Relaxed structures: Zr5Ti3N8

The amount of W in Zr5Ti3N8 was varied, by putting it in place of one Zr atom (site 1 of 3) in cells of 32 and 16 atoms. In each cell the atoms and the lattice relaxed.

Zr5Ti3N8 (P4/mmm), relaxed in r2SCAN+SOC:
{"group": "P4/mmm", "cell": {"a": 3.171, "c": 17.827}, "sites": [["N", "1c", 0.5, 0.5, 0], ["N", "1d", 0.5, 0.5, 0.5], ["N", "2g", 0, 0, 0.116], ["N", "2g", 0, 0, 0.3699], ["N", "2h", 0.5, 0.5, 0.2388], ["Ti", "1a", 0, 0, 0], ["Ti", "2h", 0.5, 0.5, 0.1138], ["Zr", "1b", 0, 0, 0.5], ["Zr", "2g", 0, 0, 0.2386], ["Zr", "2h", 0.5, 0.5, 0.37]]}

Zr5Ti3N8 (P4/mmm), relaxed in HSE06:
{"group": "P4/mmm", "cell": {"a": 3.154, "c": 17.728}, "sites": [["N", "1c", 0.5, 0.5, 0], ["N", "1d", 0.5, 0.5, 0.5], ["N", "2g", 0, 0, 0.1159], ["N", "2g", 0, 0, 0.3699], ["N", "2h", 0.5, 0.5, 0.2385], ["Ti", "1a", 0, 0, 0], ["Ti", "2h", 0.5, 0.5, 0.1136], ["Zr", "1b", 0, 0, 0.5], ["Zr", "2g", 0, 0, 0.2387], ["Zr", "2h", 0.5, 0.5, 0.3699]]}

W substituting for Zr (site 1 of 3) in Zr5Ti3N8 (P4/mmm), 10% W, relaxed in r2SCAN:
32
Lattice="-3.1558 3.1558 0 -3.1558 -3.1558 0 3.1558 0 17.7649" pbc="T T T"
Ti -1.578 -1.578 2.001
N -3.156 0 2.044
Ti -1.578 1.578 2.001
N 0 0 2.061
N -1.578 -1.578 4.246
Zr -3.156 0 4.222
N -1.578 1.578 4.246
Zr 0 0 4.268
Zr -1.578 -1.578 6.599
N -3.156 0 6.554
N 0 0 6.579
Zr -1.578 1.578 6.599
N -1.578 -1.578 8.947
Zr -3.156 0 8.893
Zr 0 0 8.869
N -1.578 1.578 8.947
N 0 0 11.142
N -3.156 0 11.212
Zr -1.578 -1.578 11.292
Zr -1.578 1.578 11.292
W 0 0 13.396
Zr -3.156 0 13.545
N -1.578 -1.578 13.58
N -1.578 1.578 13.58
N 0 0 15.604
Ti -1.578 -1.578 15.696
N -3.156 0 15.695
Ti -1.578 1.578 15.696
N -1.578 -1.578 17.733
Ti -3.156 0 17.738
N -1.578 1.578 17.733
Ti 0 0 17.757

W substituting for Zr (site 1 of 3) in Zr5Ti3N8 (P4/mmm), 10% W, relaxed in PBEsol:
32
Lattice="-3.1357 3.1357 0 -3.1357 -3.1357 0 3.1357 0 17.6103" pbc="T T T"
Ti -1.568 -1.568 2.003
N -3.136 0 2.022
N 0 0 2.043
Ti -1.568 1.568 2.003
N -1.568 -1.568 4.214
Zr -3.136 0 4.196
Zr 0 0 4.234
N -1.568 1.568 4.214
Zr -1.568 -1.568 6.538
N -3.136 0 6.512
N 0 0 6.531
Zr -1.568 1.568 6.538
Zr -3.136 0 8.831
Zr 0 0 8.801
N -1.568 -1.568 8.854
N -1.568 1.568 8.854
N -3.136 0 11.117
N 0 0 11.087
Zr -1.568 -1.568 11.164
Zr -1.568 1.568 11.164
W 0 0 13.335
N -1.568 -1.568 13.429
Zr -3.136 0 13.406
N -1.568 1.568 13.429
Ti -1.568 -1.568 15.548
N 0 0 15.474
Ti -1.568 1.568 15.548
N -3.136 0 15.554
N -1.568 -1.568 17.581
Ti -3.136 0 17.587
Ti 0 0 17.594
N -1.568 1.568 17.581

W substituting for Zr (site 1 of 3) in Zr5Ti3N8 (P4/mmm), 10% W, relaxed in r2SCAN+SOC:
32
Lattice="-3.1558 3.1558 0 -3.1558 -3.1558 0 3.1558 0 17.7668" pbc="T T T"
Ti -1.578 -1.578 2.002
N -3.156 0 2.045
Ti -1.578 1.578 2.002
N 0 0 2.061
N -1.578 -1.578 4.247
Zr -3.156 0 4.223
N -1.578 1.578 4.247
Zr 0 0 4.268
Zr -1.578 -1.578 6.598
N -3.156 0 6.555
N 0 0 6.579
Zr -1.578 1.578 6.598
N -1.578 -1.578 8.948
Zr -3.156 0 8.893
Zr 0 0 8.87
N -1.578 1.578 8.948
N 0 0 11.141
N -3.156 0 11.212
Zr -1.578 -1.578 11.293
Zr -1.578 1.578 11.293
W 0 0 13.394
Zr -3.156 0 13.547
N -1.578 -1.578 13.582
N -1.578 1.578 13.582
N 0 0 15.605
Ti -1.578 -1.578 15.699
N -3.156 0 15.697
Ti -1.578 1.578 15.699
N -1.578 -1.578 17.736
Ti -3.156 0 17.742
N -1.578 1.578 17.736
Ti 0 0 17.759

W substituting for Zr (site 1 of 3) in Zr5Ti3N8 (P4/mmm), 10% W, relaxed in HSE06:
32
Lattice="-3.1364 3.1364 0 -3.1364 -3.1364 0 3.1364 0 17.6951" pbc="T T T"
Ti -3.136 0 0.008
Ti -1.568 -1.568 1.987
N -3.136 0 2.042
Ti -1.568 1.568 1.987
N 0 0 2.055
N -1.568 -1.568 4.222
Zr -3.136 0 4.208
N -1.568 1.568 4.222
Zr 0 0 4.265
N -3.136 0 6.522
Zr -1.568 -1.568 6.573
N 0 0 6.554
Zr -1.568 1.568 6.573
Zr -3.136 0 8.843
Zr 0 0 8.836
N -1.568 -1.568 8.919
N -1.568 1.568 8.919
N 0 0 11.07
N -3.136 0 11.16
Zr -1.568 -1.568 11.261
Zr -1.568 1.568 11.261
W 0 0 13.294
N -1.568 -1.568 13.546
Zr -3.136 0 13.504
N -1.568 1.568 13.546
Ti -1.568 -1.568 15.634
N -3.136 0 15.637
N 0 0 15.55
Ti -1.568 1.568 15.634
N -1.568 -1.568 17.663
Ti -3.136 0 17.661
N -1.568 1.568 17.663

W substituting for Zr (site 1 of 3) in Zr5Ti3N8 (P4/mmm), 20% W, relaxed in r2SCAN:
16
Lattice="3.1401 0 0 0 3.1401 0 0 0 17.7312" pbc="T T T"
N 0 0 2.032
Ti 1.57 1.57 1.977
Zr 0 0 4.224
N 1.57 1.57 4.237
N 0 0 6.544
Zr 1.57 1.57 6.601
Zr 0 0 8.869
N 1.57 1.57 8.967
N 0 0 11.164
Zr 1.57 1.57 11.35
W 0 0 13.445
N 1.57 1.57 13.569
N 0 0 15.589
Ti 1.57 1.57 15.641
Ti 0 0 17.702
N 1.57 1.57 17.671

W substituting for Zr (site 1 of 3) in Zr5Ti3N8 (P4/mmm), 20% W, relaxed in PBEsol:
16
Lattice="3.1213 0 0 0 3.1213 0 0 0 17.5684" pbc="T T T"
N 0 0 2.017
Ti 1.561 1.561 1.975
Zr 0 0 4.203
N 1.561 1.561 4.199
N 0 0 6.503
Zr 1.561 1.561 6.536
Zr 0 0 8.798
N 1.561 1.561 8.871
N 0 0 11.076
Zr 1.561 1.561 11.209
W 0 0 13.324
N 1.561 1.561 13.42
N 0 0 15.44
Ti 1.561 1.561 15.495
Ti 0 0 17.534
N 1.561 1.561 17.516

W substituting for Zr (site 1 of 3) in Zr5Ti3N8 (P4/mmm), 20% W, relaxed in r2SCAN+SOC:
16
Lattice="3.14 0 0 0 3.14 0 0 0 17.7358" pbc="T T T"
N 0 0 2.034
Ti 1.57 1.57 1.978
Zr 0 0 4.226
N 1.57 1.57 4.238
N 0 0 6.544
Zr 1.57 1.57 6.602
Zr 0 0 8.87
N 1.57 1.57 8.97
N 0 0 11.164
Zr 1.57 1.57 11.352
W 0 0 13.446
N 1.57 1.57 13.574
N 0 0 15.592
Ti 1.57 1.57 15.649
Ti 0 0 17.708
N 1.57 1.57 17.677

W substituting for Zr (site 1 of 3) in Zr5Ti3N8 (P4/mmm), 20% W, relaxed in HSE06:
16
Lattice="3.1218 0 0 0 3.1218 0 0 0 17.6447" pbc="T T T"
N 0 0 2.02
Ti 1.561 1.561 1.967
Zr 0 0 4.202
N 1.561 1.561 4.215
N 0 0 6.508
Zr 1.561 1.561 6.57
Zr 0 0 8.826
N 1.561 1.561 8.928
N 0 0 11.107
Zr 1.561 1.561 11.302
W 0 0 13.378
N 1.561 1.561 13.503
N 0 0 15.526
Ti 1.561 1.561 15.552
Ti 0 0 17.621
N 1.561 1.561 17.577
